Relaxed structures: ReMoO6

Biaxial strain was applied to ReMoO6 in the (001) plane. Positive strain is tensile. The atoms and the rest of the lattice relaxed, so that the only stress is the imposed one.

ReMoO6 (P4/mmm), -2% biaxial strain in the (001) plane, relaxed in LDA (doubtful):
{"group": "P4/mmm", "cell": {"a": 5.187, "c": 3.752}, "sites": [["Mo", "1a", 0, 0, 0], ["O", "1b", 0, 0, 0.5], ["O", "1d", 0.5, 0.5, 0.5], ["O", "4j", 0.2524, 0.2524, 0], ["Re", "1c", 0.5, 0.5, 0]]}

ReMoO6 (P4/mmm), -1% biaxial strain in the (001) plane, relaxed in LDA (doubtful):
{"group": "P4/mmm", "cell": {"a": 5.24, "c": 3.746}, "sites": [["Mo", "1a", 0, 0, 0], ["O", "1b", 0, 0, 0.5], ["O", "1d", 0.5, 0.5, 0.5], ["O", "4j", 0.2527, 0.2527, 0], ["Re", "1c", 0.5, 0.5, 0]]}

ReMoO6 (P4/mmm), +1% biaxial strain in the (001) plane, relaxed in LDA (doubtful):
{"group": "P4/mmm", "cell": {"a": 5.346, "c": 3.734}, "sites": [["Mo", "1a", 0, 0, 0], ["O", "1b", 0, 0, 0.5], ["O", "1d", 0.5, 0.5, 0.5], ["O", "4j", 0.2533, 0.2533, 0], ["Re", "1c", 0.5, 0.5, 0]]}

ReMoO6 (P4/mmm), +2% biaxial strain in the (001) plane, relaxed in LDA (doubtful):
{"group": "P4/mmm", "cell": {"a": 5.399, "c": 3.728}, "sites": [["Mo", "1a", 0, 0, 0], ["O", "1b", 0, 0, 0.5], ["O", "1d", 0.5, 0.5, 0.5], ["O", "4j", 0.2536, 0.2536, 0], ["Re", "1c", 0.5, 0.5, 0]]}

ReMoO6 (P4/mmm), +2% biaxial strain in the (001) plane, other dimensions held, relaxed in LDA (doubtful):
{"group": "P4/mmm", "cell": {"a": 5.399, "c": 3.739}, "sites": [["Mo", "1a", 0, 0, 0], ["O", "1b", 0, 0, 0.5], ["O", "1d", 0.5, 0.5, 0.5], ["O", "4j", 0.2536, 0.2536, 0], ["Re", "1c", 0.5, 0.5, 0]]}
